Computed properties of SrMg2Ti2O7 (P1)

SrMg2Ti2O7 was built from SrMg2Ti2O7 (Imm2) by rearranging the Mg and Ti atoms into a pattern of space group P1.

Structure relaxed by HSE06 in the program VASP. Relaxed separately: r2SCAN (VASP).

Computing times, on virtual CPUs of a shared AMD EPYC server
Method | k-points | One run
HSE06 (VASP) | 2×2×2 | 15 min on 16 CPUs
r2SCAN (VASP) | 4×4×4 | 3.6 min on 12 CPUs
TASK (VASP) | 4×4×4 | 20 min on 8 CPUs
DD-RSH-CAM (VASP) | 2×2×2 | 8.8 min on 16 CPUs
One run is the wall time to compute the 24-atom cell from scratch, at fixed geometry with those k-points, plus any analysis of its bands, orbitals and charges, which differs between methods. One run of DD-RSH-CAM (VASP) leaves out the run for its permittivity. Semilocal runs correct the energies, forces and stresses of HSE06 (VASP) for a coarse k-mesh, and a single run's time leaves them out.

The HSE06 k-mesh is coarse, which can put its gap about 0.1 eV off.

The crystal is triclinic (P1). Its primitive cell in extended XYZ format, in Å:
24
Lattice="4.0846 -0.0232 -3.9942 4.0852 -0.0232 3.9951 2.0907 -8.1881 1.9977" pbc="T T T"
O 8.07 -8.193 0.231
O 4.133 -8.134 0.114
O 6.053 -6.292 4.173
O 6.087 -6.217 0.186
O 4.016 -1.97 2.183
O 4.128 -2.172 -1.823
O 6.081 -3.927 -1.821
O 6.197 -3.937 2.181
O 4.078 -4.3 0.13
O 8.18 -4.335 0.226
O 2.049 -1.915 0.273
O 6.126 -1.986 0.088
O 4.084 -6.194 2.19
O 8.176 -6.086 2.175
Mg 2.053 -4.033 0.184
Mg 6.141 -4.079 0.178
Mg 4.104 -4.091 2.172
Mg 6.106 -1.909 2.174
Ti 4.049 -4.016 -1.808
Ti 6.26 -1.905 -1.805
Ti 4.296 -6.372 0.19
Ti 8.354 -6.366 0.147
Sr 4.194 -0.198 -3.79
Sr 4.196 -0.211 0.166

Method | Band gap (eV) | Formation energy (eV/atom) | Volume per atom (Å³)
HSE06 | 3.76 | −3.100 | 11.12
r2SCAN | 2.38 | −3.265 | 11.14

In HSE06 the gap is direct in this ordered cell; the valence edge is mainly O p; the conduction edge is mainly Ti d. The hybrid DD-RSH-CAM in the program VASP disagrees on the band gap, giving 5.12 eV.

At 0 K, the machine-learned potential SevenNet-0 finds no imaginary vibration at the zone centre. In HSE06 another ordering, of space group Cm, lies 34 meV/atom lower.